Relaxed structures: Hf5TaC2

One point defect at a time was put into Hf5TaC2: C vacancy (next to 6 Hf); H interstitial; O interstitial. The perfect cell has 32 atoms. Its lattice was held, and the atoms relaxed.

Hf5TaC2 (P3m1), relaxed in PBEsol:
{"group": "P3m1", "cell": {"a": 3.174, "c": 15.476}, "sites": [["C", "1b", "1/3", "2/3", 0.5058], ["C", "1b", "1/3", "2/3", 0.9985], ["Hf", "1a", 0, 0, 0.2524], ["Hf", "1a", 0, 0, 0.9145], ["Hf", "1c", "2/3", "1/3", 0.0819], ["Hf", "1c", "2/3", "1/3", 0.4197], ["Hf", "1c", "2/3", "1/3", 0.7437], ["Ta", "1a", 0, 0, 0.5834]]}

Hf5TaC2 (P3m1), relaxed in r2SCAN+D3(BJ)-ATM:
{"group": "P3m1", "cell": {"a": 3.197, "c": 15.529}, "sites": [["C", "1b", "1/3", "2/3", 0.0016], ["C", "1b", "1/3", "2/3", 0.494], ["Hf", "1a", 0, 0, 0.0855], ["Hf", "1a", 0, 0, 0.7475], ["Hf", "1c", "2/3", "1/3", 0.2566], ["Hf", "1c", "2/3", "1/3", 0.5803], ["Hf", "1c", "2/3", "1/3", 0.9183], ["Ta", "1a", 0, 0, 0.4163]]}

A neutral C vacancy (next to 6 Hf) in Hf5TaC2 (P3m1), 32-atom cell, relaxed in r2SCAN:
{"group": "P3m1", "cell": {"a": 6.409, "c": 15.576}, "sites": [["C", "1a", 0, 0, 0.5061], ["C", "3d", 0.0002, 0.5001, 0.5061], ["C", "3d", 0.5, 0.0001, 0.9983], ["Hf", "1b", "1/3", "2/3", 0.2491], ["Hf", "1b", "1/3", "2/3", 0.9158], ["Hf", "1c", "2/3", "1/3", 0.0804], ["Hf", "1c", "2/3", "1/3", 0.4197], ["Hf", "1c", "2/3", "1/3", 0.7469], ["Hf", "3d", 0.1663, 0.3325, 0.7437], ["Hf", "3d", 0.1663, 0.3326, 0.4203], ["Hf", "3d", 0.1706, 0.3412, 0.0844], ["Hf", "3d", 0.3348, 0.1674, 0.2514], ["Hf", "3d", 0.3412, 0.1706, 0.9121], ["Ta", "1b", "1/3", "2/3", 0.5836], ["Ta", "3d", 0.3334, 0.1667, 0.5836]]}

A neutral C vacancy (next to 6 Hf) in Hf5TaC2 (P3m1), 32-atom cell, relaxed in PBEsol:
{"group": "P3m1", "cell": {"a": 6.348, "c": 15.476}, "sites": [["C", "1a", 0, 0, 0.5059], ["C", "3d", 0.0001, 0.5001, 0.5059], ["C", "3d", 0.5, 0.0001, 0.9985], ["Hf", "1b", "1/3", "2/3", 0.2488], ["Hf", "1b", "1/3", "2/3", 0.9154], ["Hf", "1c", "2/3", "1/3", 0.0811], ["Hf", "1c", "2/3", "1/3", 0.4195], ["Hf", "1c", "2/3", "1/3", 0.7475], ["Hf", "3d", 0.1662, 0.3323, 0.7442], ["Hf", "3d", 0.1663, 0.3326, 0.4199], ["Hf", "3d", 0.1701, 0.3403, 0.0846], ["Hf", "3d", 0.3342, 0.1671, 0.2513], ["Hf", "3d", 0.3404, 0.1702, 0.9121], ["Ta", "1b", "1/3", "2/3", 0.5835], ["Ta", "3d", 0.3332, 0.1666, 0.5836]]}

A neutral C vacancy (next to 6 Hf) in Hf5TaC2 (P3m1), 32-atom cell, relaxed in r2SCAN+D3(BJ)-ATM:
{"group": "P3m1", "cell": {"a": 6.394, "c": 15.529}, "sites": [["C", "1a", 0, 0, 0.506], ["C", "3d", 0.0002, 0.5001, 0.5061], ["C", "3d", 0.5, 0.0001, 0.9984], ["Hf", "1b", "1/3", "2/3", 0.2492], ["Hf", "1b", "1/3", "2/3", 0.9155], ["Hf", "1c", "2/3", "1/3", 0.0807], ["Hf", "1c", "2/3", "1/3", 0.4194], ["Hf", "1c", "2/3", "1/3", 0.747], ["Hf", "3d", 0.1663, 0.3325, 0.7438], ["Hf", "3d", 0.1663, 0.3326, 0.42], ["Hf", "3d", 0.1704, 0.3408, 0.0846], ["Hf", "3d", 0.3347, 0.1674, 0.2514], ["Hf", "3d", 0.3409, 0.1705, 0.912], ["Ta", "1b", "1/3", "2/3", 0.5838], ["Ta", "3d", 0.3334, 0.1667, 0.5838]]}

A neutral H interstitial in Hf5TaC2 (P3m1), 32-atom cell, relaxed in r2SCAN:
{"group": "P3m1", "cell": {"a": 6.409, "c": 15.576}, "sites": [["C", "1b", "1/3", "2/3", 0.0023], ["C", "1b", "1/3", "2/3", 0.5089], ["C", "3d", 0.3329, 0.1665, 0.003], ["C", "3d", 0.3331, 0.1665, 0.5091], ["H", "1c", "2/3", "1/3", 0.7958], ["Hf", "1a", 0, 0, 0.0864], ["Hf", "1a", 0, 0, 0.4232], ["Hf", "1a", 0, 0, 0.7449], ["Hf", "1c", "2/3", "1/3", 0.2562], ["Hf", "1c", "2/3", "1/3", 0.9222], ["Hf", "3d", 0.0007, 0.5004, 0.0865], ["Hf", "3d", 0.1664, 0.3328, 0.9195], ["Hf", "3d", 0.1669, 0.3337, 0.2562], ["Hf", "3d", 0.5, 0, 0.423], ["Hf", "3d", 0.5022, 0.0045, 0.7456], ["Ta", "1c", "2/3", "1/3", 0.5863], ["Ta", "3d", 0.1671, 0.3341, 0.5866]]}

A neutral H interstitial in Hf5TaC2 (P3m1), 32-atom cell, relaxed in PBEsol:
{"group": "P3m1", "cell": {"a": 6.348, "c": 15.476}, "sites": [["C", "1b", "1/3", "2/3", 0.0027], ["C", "1b", "1/3", "2/3", 0.5085], ["C", "3d", 0.3326, 0.1663, 0.0032], ["C", "3d", 0.3332, 0.1666, 0.5088], ["H", "1c", "2/3", "1/3", 0.7953], ["Hf", "1a", 0, 0, 0.087], ["Hf", "1a", 0, 0, 0.4228], ["Hf", "1a", 0, 0, 0.7457], ["Hf", "1c", "2/3", "1/3", 0.256], ["Hf", "1c", "2/3", "1/3", 0.9222], ["Hf", "3d", 0.0006, 0.5003, 0.087], ["Hf", "3d", 0.1666, 0.3331, 0.9194], ["Hf", "3d", 0.1669, 0.3337, 0.2561], ["Hf", "3d", 0.5, 0.0001, 0.4226], ["Hf", "3d", 0.501, 0.002, 0.7459], ["Ta", "1c", "2/3", "1/3", 0.5861], ["Ta", "3d", 0.167, 0.3341, 0.5864]]}

A neutral H interstitial in Hf5TaC2 (P3m1), 32-atom cell, relaxed in r2SCAN+D3(BJ)-ATM:
{"group": "P3m1", "cell": {"a": 6.394, "c": 15.529}, "sites": [["C", "1b", "1/3", "2/3", 0.0023], ["C", "1b", "1/3", "2/3", 0.5089], ["C", "3d", 0.3329, 0.1664, 0.003], ["C", "3d", 0.3331, 0.1665, 0.5091], ["H", "1c", "2/3", "1/3", 0.7956], ["Hf", "1a", 0, 0, 0.0866], ["Hf", "1a", 0, 0, 0.4229], ["Hf", "1a", 0, 0, 0.7451], ["Hf", "1c", "2/3", "1/3", 0.2561], ["Hf", "1c", "2/3", "1/3", 0.922], ["Hf", "3d", 0.0007, 0.5004, 0.0868], ["Hf", "3d", 0.1664, 0.3329, 0.9193], ["Hf", "3d", 0.1668, 0.3337, 0.2562], ["Hf", "3d", 0.5, 0, 0.4227], ["Hf", "3d", 0.5021, 0.0042, 0.7458], ["Ta", "1c", "2/3", "1/3", 0.5864], ["Ta", "3d", 0.1671, 0.3341, 0.5868]]}

A neutral O interstitial in Hf5TaC2 (P3m1), 32-atom cell, relaxed in r2SCAN:
{"group": "P3m1", "cell": {"a": 6.409, "c": 15.576}, "sites": [["C", "1a", 0, 0, 0.0007], ["C", "1a", 0, 0, 0.5068], ["C", "3d", 0.5002, 0.0003, 0.5059], ["C", "3d", 0.5003, 0.0005, 0.9983], ["Hf", "1b", "1/3", "2/3", 0.2523], ["Hf", "1b", "1/3", "2/3", 0.9166], ["Hf", "1c", "2/3", "1/3", 0.0812], ["Hf", "1c", "2/3", "1/3", 0.4195], ["Hf", "1c", "2/3", "1/3", 0.739], ["Hf", "3d", 0.1659, 0.3318, 0.7437], ["Hf", "3d", 0.1666, 0.3333, 0.4203], ["Hf", "3d", 0.1672, 0.3344, 0.0828], ["Hf", "3d", 0.3303, 0.1651, 0.9155], ["Hf", "3d", 0.3331, 0.1666, 0.2523], ["O", "1a", 0, 0, 0.8219], ["Ta", "1b", "1/3", "2/3", 0.5839], ["Ta", "3d", 0.3353, 0.1676, 0.5835]]}

A neutral O interstitial in Hf5TaC2 (P3m1), 32-atom cell, relaxed in PBEsol:
{"group": "P3m1", "cell": {"a": 6.348, "c": 15.476}, "sites": [["C", "1a", 0, 0, 0.0011], ["C", "1a", 0, 0, 0.5064], ["C", "3d", 0.5002, 0.0003, 0.9986], ["C", "3d", 0.5002, 0.0004, 0.5054], ["Hf", "1b", "1/3", "2/3", 0.2522], ["Hf", "1b", "1/3", "2/3", 0.9166], ["Hf", "1c", "2/3", "1/3", 0.0819], ["Hf", "1c", "2/3", "1/3", 0.4191], ["Hf", "1c", "2/3", "1/3", 0.739], ["Hf", "3d", 0.1666, 0.3331, 0.4199], ["Hf", "3d", 0.1668, 0.3335, 0.7439], ["Hf", "3d", 0.1672, 0.3345, 0.0835], ["Hf", "3d", 0.3303, 0.1651, 0.9156], ["Hf", "3d", 0.3331, 0.1665, 0.2521], ["O", "1a", 0, 0, 0.8226], ["Ta", "1b", "1/3", "2/3", 0.5834], ["Ta", "3d", 0.3351, 0.1676, 0.5833]]}

A neutral O interstitial in Hf5TaC2 (P3m1), 32-atom cell, relaxed in r2SCAN+D3(BJ)-ATM:
{"group": "P3m1", "cell": {"a": 6.394, "c": 15.529}, "sites": [["C", "1a", 0, 0, 0.0008], ["C", "1a", 0, 0, 0.5067], ["C", "3d", 0.5002, 0.0004, 0.5058], ["C", "3d", 0.5002, 0.0005, 0.9984], ["Hf", "1b", "1/3", "2/3", 0.2523], ["Hf", "1b", "1/3", "2/3", 0.9164], ["Hf", "1c", "2/3", "1/3", 0.0815], ["Hf", "1c", "2/3", "1/3", 0.4192], ["Hf", "1c", "2/3", "1/3", 0.7393], ["Hf", "3d", 0.166, 0.3321, 0.7437], ["Hf", "3d", 0.1666, 0.3333, 0.42], ["Hf", "3d", 0.1672, 0.3344, 0.0831], ["Hf", "3d", 0.3304, 0.1652, 0.9154], ["Hf", "3d", 0.3331, 0.1666, 0.2523], ["O", "1a", 0, 0, 0.822], ["Ta", "1b", "1/3", "2/3", 0.5839], ["Ta", "3d", 0.3353, 0.1676, 0.5836]]}
